Relaxed structures: Ba2ZrSnO6

One point defect at a time was put into Ba2ZrSnO6: O vacancy (next to 2 Zr); O vacancy (next to 2 Sn). The perfect cell has 30 atoms. Its lattice was held, and the atoms relaxed.

A neutral O vacancy (next to 2 Zr) in Ba2ZrSnO6 (P4/mmm), 30-atom cell, spin-polarized, relaxed in PBEsol (GPAW):
{"group": "P2/m", "cell": {"a": 5.888, "b": 8.256, "c": 9.309, "beta": 108.43}, "sites": [["Ba", "2l", 0.5, 0.2579, 0.5], ["Ba", "4o", 0.1676, 0.2571, 0.8332], ["O", "1a", 0, 0, 0], ["O", "1b", 0, 0.5, 0], ["O", "1e", 0.5, 0.5, 0], ["O", "2k", 0, 0.2487, 0.5], ["O", "2m", 0.1905, 0, 0.3441], ["O", "2m", 0.3218, 0, 0.6797], ["O", "2n", 0.1696, 0.5, 0.3337], ["O", "2n", 0.3342, 0.5, 0.6664], ["O", "4o", 0.3381, 0.2474, 0.1619], ["Sn", "1f", 0, 0.5, 0.5], ["Sn", "2n", 0.3333, 0.5, 0.1656], ["Zr", "1c", 0, 0, 0.5], ["Zr", "2m", 0.3304, 0, 0.1719]]}

A neutral O vacancy (next to 2 Sn) in Ba2ZrSnO6 (P4/mmm), 30-atom cell, relaxed in PBEsol (GPAW):
29
Lattice="-4.1632 0 4.1632 0 -8.2558 0 8.3264 0 4.1632" pbc="T T T"
O 0.106 -4.123 2.016
O -0.021 -8.251 2.083
O 4.185 -8.251 2.105
Ba 2.026 -6.176 2.181
O 4.078 -4.123 2.15
Ba 2.026 -2.07 2.181
O 2.081 -8.251 4.149
O -4.107 -6.17 4.143
O 6.233 -4.123 4.142
Sn 8.288 -4.123 4.149
O -4.107 -2.076 4.143
O -2.094 -8.251 4.175
Zr -0.037 -8.251 4.187
Zr 4.139 -8.251 4.178
O 6.244 -8.251 4.201
O 0.046 -6.208 4.174
O 4.15 -6.173 4.207
Sn -0.221 -4.123 4.179
Sn 4.106 -4.123 4.19
O 4.15 -2.073 4.207
O 0.046 -2.037 4.174
O 2.009 -4.123 4.26
Ba 6.23 -6.212 6.202
Ba 2.009 -6.145 6.225
Ba 2.009 -2.1 6.225
Ba 6.23 -2.033 6.202
O 4.165 -8.251 6.254
O 4.26 -4.123 6.262
Zr 4.161 -8.251 8.324
